Crystal record: Si4CN3 (Cmmm)

This crystal was modelled from Ti4CN3 (Cmmm; itself made from TiN by substitution) by replacing Ti by Si.

We optimised the atoms and lattice with plane-wave r2SCAN in VASP, keeping the symmetry. We then ran RPA@r2SCAN (VASP) on the result. For comparison we relaxed it with PBEsol (Quantum ESPRESSO).

Computing times, on virtual CPUs of a shared AMD EPYC server
Method | k-points | One run
r2SCAN (VASP) | 10×10×16 | not given
r2SCAN (GPAW) | 10×10×16 | 8.4 min on 8 CPUs
PBEsol (Quantum ESPRESSO) | 10×10×16 | not given
revTPSS (VASP) | 10×10×16 | not given
MS0 (VASP) | 10×10×16 | not given
HSE06 (VASP) | 8×8×14 | not given
RPA@r2SCAN (VASP) | n/a | not given
One run is the wall time to compute the 8-atom cell from scratch, at fixed geometry with those k-points, plus any analysis of its bands, orbitals and charges, which differs between methods. HSE06 (VASP) takes its exact exchange from every second k-point along each axis. The RPA's time for a cell covers about twenty starts of its program, on the primitive cell and several k-meshes, which count as one run.

A machine-learned potential finds that this structure, once disturbed, distorts and gains at least 858 meV per atom. The formation energy's elemental references include diamond-cubic C. The RPA's numerical error is about 5 meV per atom in a crystal with a clear gap and 15 in one without, or at times three times that, so it doesn't resolve smaller differences. The density of states is a broadened average over interpolated bands, and can be 20% or more from the value at the Fermi level itself.

Formation energy (eV/atom): r2SCAN gives 0.400, PBEsol gives 0.162, RPA@r2SCAN gives 0.457
Volume per atom (Å³): r2SCAN gives 9.09, PBEsol gives 9.00
Density of states at E_F (states/eV per atom): r2SCAN gives 0.23, PBEsol gives 0.24

It has no band gap in r2SCAN, and the states at the Fermi level are mainly Si s and Si p. It has none in HSE06 either. In GPAW, r2SCAN gives a formation energy of 0.462 eV/atom. The tight-binding model GFN1-xTB has no result, as its cell changes shape by over a third as it relaxes.

At 0 K, the machine-learned potential PET-MAD-S 1.6 finds it unstable, with imaginary vibration at the zone centre (down to 416i cm⁻¹). In r2SCAN it is unstable against its elements.

data_Si4CN3
_symmetry_space_group_name_H-M 'Cmmm'
_symmetry_Int_Tables_number 65
_cell_length_a 5.913
_cell_length_b 8.312
_cell_length_c 2.959
_cell_angle_alpha 90
_cell_angle_beta 90
_cell_angle_gamma 90
loop_
_atom_site_label
_atom_site_fract_x
_atom_site_fract_y
_atom_site_fract_z
C1 0 0 0
N1 0 0.5 0
N2 0.25 0.25 0.5
Si1 0 0.2467 0
Si2 0.2416 0 0.5